Relaxed structures: NaAg2AlF6

In NaAg2AlF6, every Ag atom was replaced by Li, K or Au. Each began in the structure of NaAg2AlF6, and the atoms and the lattice relaxed within its symmetry.

NaAg2AlF6 (R-3), relaxed in WC (GPAW):
{"group": "R-3", "cell": {"a": 5.653, "c": 13.623}, "sites": [["Ag", "6c", 0, 0, 0.2532], ["Al", "3b", 0, 0, 0.5], ["F", "18f", 0.0439, 0.4366, 0.2437], ["Na", "3a", 0, 0, 0]]}

NaAg2AlF6 (R-3), relaxed in MS-B86bl (VASP):
{"group": "R-3", "cell": {"a": 5.747, "c": 14.083}, "sites": [["Ag", "6c", 0, 0, 0.2531], ["Al", "3b", 0, 0, 0.5], ["F", "18f", 0.0459, 0.4429, 0.2418], ["Na", "3a", 0, 0, 0]]}

NaAg2AlF6 (R-3), relaxed in r2SCAN+rVV10 (our DFT code):
{"group": "R-3", "cell": {"a": 5.594, "c": 13.428}, "sites": [["Ag", "6c", 0, 0, 0.2505], ["Al", "3b", 0, 0, 0.5], ["F", "18f", 0.0396, 0.446, 0.2439], ["Na", "3a", 0, 0, 0]]}

NaAg2AlF6 (R-3), relaxed in r2SCAN0 (our DFT code):
{"group": "R-3", "cell": {"a": 5.597, "c": 13.523}, "sites": [["Ag", "6c", 0, 0, 0.2517], ["Al", "3b", 0, 0, 0.5], ["F", "18f", 0.0412, 0.4484, 0.2431], ["Na", "3a", 0, 0, 0]]}

NaAg2AlF6 (R-3), relaxed in HSE06 (VASP):
{"group": "R-3", "cell": {"a": 5.679, "c": 13.842}, "sites": [["Ag", "6c", 0, 0, 0.2527], ["Al", "3b", 0, 0, 0.5], ["F", "18f", 0.0442, 0.4455, 0.2423], ["Na", "3a", 0, 0, 0]]}

NaLi2AlF6 (R-3), relaxed in PBEsol (our DFT code):
{"group": "R-3", "cell": {"a": 5.198, "c": 13.525}, "sites": [["Al", "3b", 0, 0, 0.5], ["F", "18f", 0.0199, 0.2903, 0.4198], ["Li", "6c", 0, 0, 0.2875], ["Na", "3a", 0, 0, 0]]}

NaLi2AlF6 (R-3), relaxed in WC (GPAW):
{"group": "R-3", "cell": {"a": 5.246, "c": 13.547}, "sites": [["Al", "3b", 0, 0, 0.5], ["F", "18f", 0.0168, 0.2869, 0.4193], ["Li", "6c", 0, 0, 0.2906], ["Na", "3a", 0, 0, 0]]}

NaLi2AlF6 (R-3), relaxed in MS-B86bl (VASP):
{"group": "R-3", "cell": {"a": 5.274, "c": 13.79}, "sites": [["Al", "3b", 0, 0, 0.5], ["F", "18f", 0.0213, 0.7319, 0.4208], ["Li", "6c", 0, 0, 0.2848], ["Na", "3a", 0, 0, 0]]}

NaLi2AlF6 (R-3), relaxed in r2SCAN+rVV10 (our DFT code):
{"group": "R-3", "cell": {"a": 5.134, "c": 13.43}, "sites": [["Al", "3b", 0, 0, 0.5], ["F", "18f", 0.0182, 0.2916, 0.4196], ["Li", "6c", 0, 0, 0.2891], ["Na", "3a", 0, 0, 0]]}

NaLi2AlF6 (R-3), relaxed in r2SCAN0 (our DFT code):
{"group": "R-3", "cell": {"a": 5.125, "c": 13.393}, "sites": [["Al", "3b", 0, 0, 0.5], ["F", "18f", 0.0193, 0.7287, 0.4198], ["Li", "6c", 0, 0, 0.2886], ["Na", "3a", 0, 0, 0]]}

NaLi2AlF6 (R-3), relaxed in HSE06 (VASP):
{"group": "R-3", "cell": {"a": 5.193, "c": 13.581}, "sites": [["Al", "3b", 0, 0, 0.5], ["F", "18f", 0.0211, 0.7304, 0.4204], ["Li", "6c", 0, 0, 0.2851], ["Na", "3a", 0, 0, 0]]}

NaK2AlF6 (started in Fm-3m), relaxed in WC (GPAW):
{"group": "R-3m", "cell": {"a": 5.759, "c": 14.112}, "sites": [["Al", "3b", 0, 0, 0.5], ["F", "18h", 0.0343, 0.5172, 0.2414], ["K", "6c", 0, 0, 0.25], ["Na", "3a", 0, 0, 0]]}

NaK2AlF6 (Fm-3m), relaxed in MS-B86bl (VASP):
{"group": "Fm-3m", "cell": {"a": 8.331}, "sites": [["Al", "4b", 0, 0, 0.5], ["F", "24e", 0, 0, 0.2792], ["K", "8c", 0.25, 0.25, 0.25], ["Na", "4a", 0, 0, 0]]}

NaK2AlF6 (Fm-3m), relaxed in r2SCAN+rVV10 (our DFT code):
{"group": "Fm-3m", "cell": {"a": 8.034}, "sites": [["Al", "4b", 0, 0, 0.5], ["F", "24e", 0, 0, 0.2748], ["K", "8c", 0.25, 0.25, 0.25], ["Na", "4a", 0, 0, 0]]}

NaK2AlF6 (Fm-3m), relaxed in r2SCAN0 (our DFT code):
{"group": "Fm-3m", "cell": {"a": 8.04}, "sites": [["Al", "4b", 0, 0, 0.5], ["F", "24e", 0, 0, 0.2762], ["K", "8c", 0.25, 0.25, 0.25], ["Na", "4a", 0, 0, 0]]}

NaK2AlF6 (started in Fm-3m), relaxed in HSE06 (VASP):
{"group": "R-3m", "cell": {"a": 5.775, "c": 14.149}, "sites": [["Al", "3b", 0, 0, 0.5], ["F", "18h", 0.0367, 0.5183, 0.2408], ["K", "6c", 0, 0, 0.25], ["Na", "3a", 0, 0, 0]]}

NaAu2AlF6 (R-3), unstable to distortion according to a learned potential, relaxed in PBEsol (our DFT code):
{"group": "R-3", "cell": {"a": 5.651, "c": 13.985}, "sites": [["Al", "3b", 0, 0, 0.5], ["Au", "6c", 0, 0, 0.2446], ["F", "18f", 0.0463, 0.4344, 0.242], ["Na", "3a", 0, 0, 0]]}

NaAu2AlF6 (R-3), unstable to distortion according to a learned potential, relaxed in WC (GPAW):
{"group": "R-3", "cell": {"a": 5.672, "c": 13.914}, "sites": [["Al", "3b", 0, 0, 0.5], ["Au", "6c", 0, 0, 0.2452], ["F", "18f", 0.0456, 0.4354, 0.2426], ["Na", "3a", 0, 0, 0]]}

NaAu2AlF6 (R-3), unstable to distortion according to a learned potential, relaxed in MS-B86bl (VASP):
{"group": "R-3", "cell": {"a": 5.737, "c": 14.704}, "sites": [["Al", "3b", 0, 0, 0.5], ["Au", "6c", 0, 0, 0.2421], ["F", "18f", 0.0493, 0.4347, 0.2393], ["Na", "3a", 0, 0, 0]]}

NaAu2AlF6 (R-3), unstable to distortion according to a learned potential, relaxed in r2SCAN+rVV10 (our DFT code):
{"group": "R-3", "cell": {"a": 5.611, "c": 13.728}, "sites": [["Al", "3b", 0, 0, 0.5], ["Au", "6c", 0, 0, 0.2469], ["F", "18f", 0.0413, 0.4441, 0.2428], ["Na", "3a", 0, 0, 0]]}

NaAu2AlF6 (R-3), unstable to distortion according to a learned potential, relaxed in r2SCAN0 (our DFT code):
{"group": "R-3", "cell": {"a": 5.614, "c": 13.848}, "sites": [["Al", "3b", 0, 0, 0.5], ["Au", "6c", 0, 0, 0.2481], ["F", "18f", 0.0427, 0.4464, 0.2417], ["Na", "3a", 0, 0, 0]]}

NaAu2AlF6 (R-3), unstable to distortion according to a learned potential, relaxed in HSE06 (VASP):
{"group": "R-3", "cell": {"a": 5.688, "c": 14.225}, "sites": [["Al", "3b", 0, 0, 0.5], ["Au", "6c", 0, 0, 0.247], ["F", "18f", 0.0463, 0.4409, 0.2406], ["Na", "3a", 0, 0, 0]]}

NaAu2AlF6 (R-3), held on the lattice of NaAg2AlF6, relaxed in r2SCAN (our DFT code):
{"group": "R-3", "cell": {"a": 5.623, "c": 13.554}, "sites": [["Al", "3b", 0, 0, 0.5], ["Au", "6c", 0, 0, 0.2464], ["F", "18f", 0.0421, 0.445, 0.2434], ["Na", "3a", 0, 0, 0]]}

NaAu2AlF6 (R-3), held on the lattice of NaAg2AlF6, relaxed in PBEsol (our DFT code):
{"group": "R-3", "cell": {"a": 5.64, "c": 13.617}, "sites": [["Al", "3b", 0, 0, 0.5], ["Au", "6c", 0, 0, 0.2448], ["F", "18f", 0.0454, 0.4357, 0.2435], ["Na", "3a", 0, 0, 0]]}

NaAu2AlF6 (R-3), held on the lattice of NaAg2AlF6, relaxed in WC (GPAW):
{"group": "R-3", "cell": {"a": 5.653, "c": 13.623}, "sites": [["Al", "3b", 0, 0, 0.5], ["Au", "6c", 0, 0, 0.2452], ["F", "18f", 0.0443, 0.437, 0.2437], ["Na", "3a", 0, 0, 0]]}

NaAu2AlF6 (R-3), held on the lattice of NaAg2AlF6, relaxed in MS-B86bl (VASP):
{"group": "R-3", "cell": {"a": 5.747, "c": 14.084}, "sites": [["Al", "3b", 0, 0, 0.5], ["Au", "6c", 0, 0, 0.2443], ["F", "18f", 0.0492, 0.4363, 0.2418], ["Na", "3a", 0, 0, 0]]}

NaAu2AlF6 (R-3), held on the lattice of NaAg2AlF6, relaxed in r2SCAN+rVV10 (our DFT code):
{"group": "R-3", "cell": {"a": 5.594, "c": 13.428}, "sites": [["Al", "3b", 0, 0, 0.5], ["Au", "6c", 0, 0, 0.2461], ["F", "18f", 0.0405, 0.4455, 0.244], ["Na", "3a", 0, 0, 0]]}

NaAu2AlF6 (R-3), held on the lattice of NaAg2AlF6, relaxed in r2SCAN0 (our DFT code):
{"group": "R-3", "cell": {"a": 5.596, "c": 13.525}, "sites": [["Al", "3b", 0, 0, 0.5], ["Au", "6c", 0, 0, 0.2475], ["F", "18f", 0.0417, 0.4481, 0.243], ["Na", "3a", 0, 0, 0]]}

NaAu2AlF6 (R-3), held on the lattice of NaAg2AlF6, relaxed in HSE06 (VASP):
{"group": "R-3", "cell": {"a": 5.678, "c": 13.84}, "sites": [["Al", "3b", 0, 0, 0.5], ["Au", "6c", 0, 0, 0.2472], ["F", "18f", 0.0454, 0.4427, 0.2421], ["Na", "3a", 0, 0, 0]]}
